Relaxed structures: TiS2

In a sheet of TiS2, every Ti atom was replaced by Zr or Sn. Each began in the structure of TiS2, and the atoms and the in-plane lattice relaxed within its symmetry.

A sheet of ZrS2, held on the lattice of TiS2, relaxed in PBE (VASP):
3
Lattice="3.41 0 0 -1.705 2.9531 0 0 0 15.8587" pbc="T T F"
S 0 1.969 6.356
Zr 0 0 7.929
S 1.705 0.984 9.503
